Zn2CuGeO4 (R3m)

This crystal was derived from Mg2SnGeO4 (Cm; itself made from SnO by substitution) by replacing Sn by Cu, then replacing Mg by Zn.

How was it computed?
Structure relaxed by PBE in the program VASP. Relaxed separately: the machine-learned potential SevenNet-0 and r2SCAN (VASP).

Computing times, on virtual CPUs of a shared server
Method | k-points | Work | Runs | Total CPU time
PBE (VASP) | 13×13×4 | 4 cells of 8 atoms, relaxed | 29 | 2.6 h
r2SCAN (VASP) | 13×13×4 | 4 cells of 8 atoms, relaxed | 25 | 19 h
SevenNet-0 | n/a | 4 cells of 8 atoms, relaxed, some with phonons and elastic constants | 188 | 1.7 min
This crystal was computed as one of a series. A total includes any relaxation, mostly from another method's geometry, and further runs for band edges, spin states, other properties or references, whose cells and meshes can differ.

An atom moved by 1.3 Å as the cell relaxed, so its bonds may not be those that it was built with. The cell's proportions changed by 71% as it relaxed. A machine-learned potential finds that this structure, once disturbed, distorts and gains at least 78 meV per atom. The density of states is a broadened average over interpolated bands, and can be 20% or more from the value at the Fermi level itself.

Where are the atoms?
The crystal is trigonal (R3m). Its primitive cell in extended XYZ format, in Å:
8
Lattice="-0.5256 1.6988 -2.8951 -0.5256 -1.6988 -2.8951 -10.344 0 -0.1158" pbc="T T T"
O -10.352 0 -2.586
O -6.209 0 -5.332
O -2.954 0 -3.929
O -7.415 0 -1.125
Zn -0.991 0 -4.285
Zn -8.407 0 -2.939
Ge -5.456 0 -1.481
Cu -2.938 0 -1.938

What is known of its stability?
At 0 K, SevenNet-0 finds it unstable, with imaginary vibration in a supercell of 32 atoms (down to 30i cm⁻¹).

What does the calculation predict?
Formation energy (eV/atom): PBE gives −1.032, SevenNet-0 gives −1.097
Volume per atom (Å³): PBE gives 12.69, SevenNet-0 gives 12.50, r2SCAN gives 12.09
Bulk modulus (GPa): SevenNet-0 gives 103
Density of states at E_F (states/eV per atom): PBE gives 0.35, r2SCAN gives 0.42

It has no band gap in PBE, and the states at the Fermi level are mainly Cu d and O p. Local-orbital PBE in the program CP2K has no result, as it failed a test of convergence.